Relaxed structures: Sn3Ge2SiN8

In Sn3Ge2SiN8, one Sn atom in 9 (site 3 of 3) was replaced by V, Sb or Bi. All runs used one cell of 42 atoms, in which the atoms and the lattice relaxed.

Sn3Ge2SiN8 (Pm), relaxed in PBE:
{"group": "Pm", "cell": {"a": 8.402, "b": 3.242, "c": 8.437, "beta": 119.02}, "sites": [["Ge", "1b", 0.3971, 0.5, 0.215], ["Ge", "1b", 0.7609, 0.5, 0.1709], ["N", "1a", 0.0036, 0, 0.7071], ["N", "1a", 0.3184, 0, 0.2762], ["N", "1a", 0.328, 0, 0.6878], ["N", "1a", 0.7312, 0, 0.0468], ["N", "1b", 0.0021, 0.5, 0.3599], ["N", "1b", 0.3033, 0.5, 0.9597], ["N", "1b", 0.6498, 0.5, 0.3125], ["N", "1b", 0.6519, 0.5, 0.6636], ["Si", "1a", 0.2394, 0, 0.8356], ["Sn", "1a", 0.1676, 0, 0.4123], ["Sn", "1a", 0.5991, 0, 0.7692], ["Sn", "1b", 0.8476, 0.5, 0.5833]]}

V substituting for Sn (site 3 of 3) in Sn3Ge2SiN8 (Pm), 1 in 9, spin-polarized, relaxed in PBE:
42
Lattice="8.4261 0 -0.0351 -4.1824 0 -7.3146 0 9.6758 0" pbc="T T T"
N -1.442 1.599 -7.034
N -1.456 4.838 -7.027
N -1.442 8.077 -7.034
Si -1.508 0 -6.106
Si -1.47 3.217 -6.123
Si -1.47 6.459 -6.123
Sn 1.813 3.238 -5.689
Sn 1.813 6.438 -5.689
Sn 1.678 0 -5.561
N 5.411 0 -5.289
N -2.904 3.205 -5.144
N -0.113 3.212 -5.051
N -2.904 6.471 -5.144
N -0.113 6.464 -5.051
N -0.256 0 -4.864
N 2.634 1.615 -4.871
N 2.737 4.838 -4.927
N 2.634 8.061 -4.871
Sn 4.603 1.601 -4.369
Sn 4.603 8.075 -4.369
Sn 4.7 4.838 -4.312
V -0.252 0 -2.976
Sn -0.282 3.176 -3.009
Sn -0.282 6.499 -3.009
N -1.437 4.838 -2.651
N -1.264 1.446 -2.468
N -1.264 8.229 -2.468
N 4.205 1.607 -2.347
N 4.183 4.838 -2.321
N 4.205 8.069 -2.347
N 1.502 0 -2.108
N 1.563 3.223 -2.043
N 1.563 6.453 -2.043
Ge 2.464 1.597 -1.613
Ge 2.463 4.838 -1.594
Ge 2.464 8.079 -1.613
Ge 5.716 1.574 -1.29
Ge 5.72 4.838 -1.318
Ge 5.716 8.102 -1.29
N 5.978 3.216 -0.414
N 5.978 6.46 -0.414
N 5.781 0 -0.291

V substituting for Sn (site 3 of 3) in Sn3Ge2SiN8 (Pm), 1 in 9, spin-polarized, relaxed in r2SCAN:
42
Lattice="8.3545 0 -0.0389 -4.1433 0 -7.2402 0 9.5787 0" pbc="T T T"
N -1.431 1.586 -6.966
N -1.445 4.789 -6.961
N -1.431 7.992 -6.966
Si -1.453 3.185 -6.06
Si -1.453 6.393 -6.06
Si -1.496 0 -6.047
Sn 1.797 3.204 -5.63
Sn 1.797 6.375 -5.63
Sn 1.669 0 -5.512
N 5.378 0 -5.22
N -2.865 3.174 -5.073
N -2.865 6.405 -5.073
N -0.107 3.185 -4.994
N -0.107 6.394 -4.994
N 2.635 1.596 -4.853
N 2.735 4.789 -4.914
N 2.635 7.983 -4.853
N -0.245 0 -4.828
Sn 4.572 1.586 -4.317
Sn 4.659 4.789 -4.271
Sn 4.572 7.993 -4.317
Sn -0.282 3.144 -2.973
Sn -0.282 6.435 -2.973
V -0.244 0 -2.95
N -1.409 4.789 -2.595
N -1.273 1.45 -2.447
N -1.273 8.128 -2.447
N 4.165 1.59 -2.321
N 4.147 4.789 -2.302
N 4.165 7.989 -2.321
N 1.504 0 -2.078
N 1.56 3.191 -2.039
N 1.56 6.388 -2.039
Ge 2.447 1.581 -1.597
Ge 2.447 4.789 -1.584
Ge 2.447 7.997 -1.597
Ge 5.666 1.559 -1.283
Ge 5.666 4.789 -1.307
Ge 5.666 8.019 -1.283
N 5.888 3.184 -0.409
N 5.888 6.395 -0.409
N 5.724 0 -0.296

Sb substituting for Sn (site 3 of 3) in Sn3Ge2SiN8 (Pm), 1 in 9, relaxed in PBE:
42
Lattice="8.455 0 -0.0266 -4.2047 0 -7.3723 0 9.7396 0" pbc="T T T"
N -1.455 1.628 -7.066
N -1.451 4.87 -7.066
N -1.455 8.112 -7.066
Si -1.5 0 -6.172
Si -1.474 3.252 -6.148
Si -1.474 6.488 -6.148
Sn 1.826 0 -5.695
Sn 1.826 3.251 -5.703
Sn 1.826 6.489 -5.703
N -2.943 0 -5.21
N -2.929 3.248 -5.2
N -2.929 6.492 -5.2
N -0.133 0 -5.071
N -0.111 3.243 -5.071
N -0.111 6.496 -5.071
N 2.715 1.625 -4.938
N 2.73 4.87 -4.944
N 2.715 8.115 -4.938
Sn 4.686 1.627 -4.347
Sn 4.698 4.87 -4.332
Sn 4.686 8.113 -4.347
Sb -0.302 0 -3.037
Sn -0.295 3.244 -3.029
Sn -0.295 6.495 -3.029
N -1.491 1.601 -2.656
N -1.491 8.139 -2.656
N -1.473 4.87 -2.642
N 4.177 1.623 -2.335
N 4.179 4.87 -2.324
N 4.177 8.116 -2.335
N 1.548 0 -2.028
N 1.538 3.253 -2.029
N 1.538 6.486 -2.029
Ge 2.462 1.642 -1.579
Ge 2.458 4.87 -1.578
Ge 2.462 8.098 -1.579
Ge 5.685 1.621 -1.285
Ge 5.708 4.87 -1.296
Ge 5.685 8.119 -1.285
N 5.943 0 -0.369
N 5.969 3.242 -0.381
N 5.969 6.497 -0.381

Sb substituting for Sn (site 3 of 3) in Sn3Ge2SiN8 (Pm), 1 in 9, relaxed in r2SCAN:
42
Lattice="8.4015 0 -0.0231 -4.1809 0 -7.2942 0 9.6394 0" pbc="T T T"
N -1.449 1.614 -6.992
N -1.445 4.82 -6.993
N -1.449 8.026 -6.992
Si -1.491 0 -6.104
Si -1.463 3.218 -6.078
Si -1.463 6.421 -6.078
Sn 1.799 0 -5.635
Sn 1.802 3.217 -5.642
Sn 1.802 6.422 -5.642
N -2.913 0 -5.136
N -2.896 3.215 -5.121
N -2.896 6.425 -5.121
N -0.137 0 -5.009
N -0.112 3.212 -5.006
N -0.112 6.428 -5.006
N 2.712 1.607 -4.925
N 2.726 4.82 -4.929
N 2.712 8.033 -4.925
Sn 4.646 1.61 -4.303
Sn 4.656 4.82 -4.289
Sn 4.646 8.03 -4.303
Sb -0.297 0 -2.993
Sn -0.292 3.207 -2.983
Sn -0.292 6.432 -2.983
N -1.474 1.582 -2.606
N -1.441 4.82 -2.578
N -1.474 8.057 -2.606
N 4.147 1.61 -2.314
N 4.152 4.82 -2.302
N 4.147 8.029 -2.314
N 1.559 0 -2.008
N 1.543 3.219 -2.02
N 1.543 6.421 -2.02
Ge 2.455 1.624 -1.563
Ge 2.45 4.82 -1.563
Ge 2.455 8.016 -1.563
Ge 5.639 1.604 -1.275
Ge 5.664 4.82 -1.284
Ge 5.639 8.035 -1.275
N 5.858 0 -0.365
N 5.885 3.208 -0.376
N 5.885 6.431 -0.376

Bi substituting for Sn (site 3 of 3) in Sn3Ge2SiN8 (Pm), 1 in 9, spin-polarized, relaxed in PBE:
42
Lattice="8.4374 0 -0.0124 -4.2088 0 -7.4291 0 9.7432 0" pbc="T T T"
N -1.473 1.664 -7.109
N -1.461 4.872 -7.115
N -1.473 8.08 -7.109
Si -1.501 0 -6.254
Si -1.485 3.263 -6.182
Si -1.485 6.481 -6.182
Sn 1.896 0 -5.818
Sn 1.82 3.239 -5.725
Sn 1.82 6.504 -5.725
N -0.074 0 -5.286
N -2.905 0 -5.227
N -2.947 3.264 -5.244
N -2.947 6.479 -5.244
N -0.123 3.255 -5.097
N -0.123 6.488 -5.097
N 2.73 1.615 -4.965
N 2.696 4.872 -4.956
N 2.73 8.129 -4.965
Sn 4.714 1.631 -4.335
Sn 4.664 4.872 -4.338
Sn 4.714 8.112 -4.335
Bi -0.279 0 -3.12
Sn -0.315 3.261 -3.055
Sn -0.315 6.482 -3.055
N 6.83 1.694 -2.773
N 6.83 8.05 -2.773
N -1.486 4.872 -2.64
N 4.147 1.637 -2.331
N 4.155 4.872 -2.318
N 4.147 8.106 -2.331
N 1.51 3.249 -2.029
N 1.51 6.494 -2.029
N 1.571 0 -1.807
Ge 2.432 4.872 -1.57
Ge 2.458 1.647 -1.548
Ge 2.458 8.096 -1.548
Ge 5.667 1.643 -1.3
Ge 5.68 4.872 -1.276
Ge 5.667 8.1 -1.3
N 6.03 0 -0.439
N 5.94 3.245 -0.352
N 5.94 6.498 -0.352

Bi substituting for Sn (site 3 of 3) in Sn3Ge2SiN8 (Pm), 1 in 9, spin-polarized, relaxed in r2SCAN:
42
Lattice="8.3745 0 -0.0087 -4.1806 0 -7.3543 0 9.6447 0" pbc="T T T"
N -1.468 1.648 -7.039
N -1.457 4.822 -7.045
N -1.468 7.997 -7.039
Si -1.493 0 -6.188
Si -1.475 3.229 -6.116
Si -1.475 6.416 -6.116
Sn 1.87 0 -5.757
Sn 1.797 3.206 -5.669
Sn 1.797 6.439 -5.669
N -2.878 0 -5.159
N -0.078 0 -5.226
N -2.913 3.232 -5.167
N -2.913 6.413 -5.167
N -0.122 3.223 -5.038
N -0.122 6.422 -5.038
N 2.722 1.6 -4.944
N 2.686 4.822 -4.936
N 2.722 8.045 -4.944
Sn 4.67 1.614 -4.288
Sn 4.617 4.822 -4.292
Sn 4.67 8.031 -4.288
Bi -0.275 0 -3.08
Sn -0.312 3.227 -3.017
Sn -0.312 6.418 -3.017
N 6.787 1.673 -2.726
N 6.787 7.971 -2.726
N -1.459 4.822 -2.585
N 4.114 1.626 -2.308
N 4.121 4.822 -2.295
N 4.114 8.019 -2.308
N 1.509 3.216 -2.02
N 1.509 6.428 -2.02
N 1.587 0 -1.8
Ge 2.418 4.822 -1.554
Ge 2.445 1.633 -1.532
Ge 2.445 8.012 -1.532
Ge 5.617 1.626 -1.288
Ge 5.632 4.822 -1.264
Ge 5.617 8.019 -1.288
N 5.942 0 -0.431
N 5.86 3.212 -0.349
N 5.86 6.433 -0.349
